Relaxed structures: HfTiSi2O8

One point defect at a time was put into HfTiSi2O8: Si vacancy (site 1 of 2); Ti-on-Si antisite (site 1 of 2). The perfect cell has 36 atoms. Its lattice was held, and the atoms relaxed.

A neutral Si vacancy (site 1 of 2) in HfTiSi2O8 (I-4m2), 36-atom cell, spin-polarized, relaxed in PBEsol (Quantum ESPRESSO):
35
Lattice="6.45 0 0 0 6.45 0 -3.225 -3.225 8.872" pbc="T T T"
Ti 0.028 0.015 -0.001
O 0.081 4.602 0.214
O -0.117 1.962 0.384
O 3.142 4.419 1.048
O 3.177 2.055 1.082
Hf 3.233 0.008 1.453
O 1.171 0.08 1.798
O 5.24 -0.062 1.886
O 1.07 3.212 2.535
Ti 2.788 3.23 2.747
Si 0.007 0.002 2.932
O 4.879 3.223 3.047
O 3.182 1.229 3.327
O 3.137 5.218 3.31
O 0.069 -1.188 4.037
O 0.018 1.173 4.061
Si 3.216 -0.01 4.403
Hf 0.119 3.218 4.43
O 2.176 3.216 4.748
O -1.788 3.245 5.125
O -1.972 -0.039 5.449
O 2.009 -0.009 5.509
Ti 0.042 -0.015 5.876
Si 3.27 3.22 5.929
O 0.167 -1.982 6.304
O 0.147 1.967 6.34
O 3.182 -2.052 7.027
O 3.186 1.983 6.968
Hf 3.271 -0.024 7.428
Si 0.062 3.235 7.375
O -1.128 -0.04 7.693
O 1.251 -0.022 7.808
O -1.206 3.278 8.398
O 1.251 3.252 8.495
Si 0.019 -0.002 8.836

A neutral Ti-on-Si antisite (site 1 of 2) in HfTiSi2O8 (I-4m2), 36-atom cell, relaxed in PBEsol (Quantum ESPRESSO):
{"group": "I-4m2", "cell": {"a": 6.45, "c": 17.744}, "sites": [["Hf", "2b", 0, 0, 0.5], ["Hf", "4e", 0, 0, 0.1687], ["O", "8i", 0, 0.1915, 0.7272], ["O", "8i", 0, 0.1919, 0.3927], ["O", "8i", 0, 0.2058, 0.0661], ["O", "8i", 0, 0.3145, 0.522], ["O", "8i", 0, 0.3157, 0.1895], ["O", "8i", 0, 0.3159, 0.8543], ["Si", "2c", 0, 0.5, 0.25], ["Si", "4e", 0, 0, 0.3333], ["Si", "4f", 0, 0.5, 0.5831], ["Ti", "2a", 0, 0, 0], ["Ti", "2d", 0, 0.5, 0.75], ["Ti", "4f", 0, 0.5, 0.089]]}
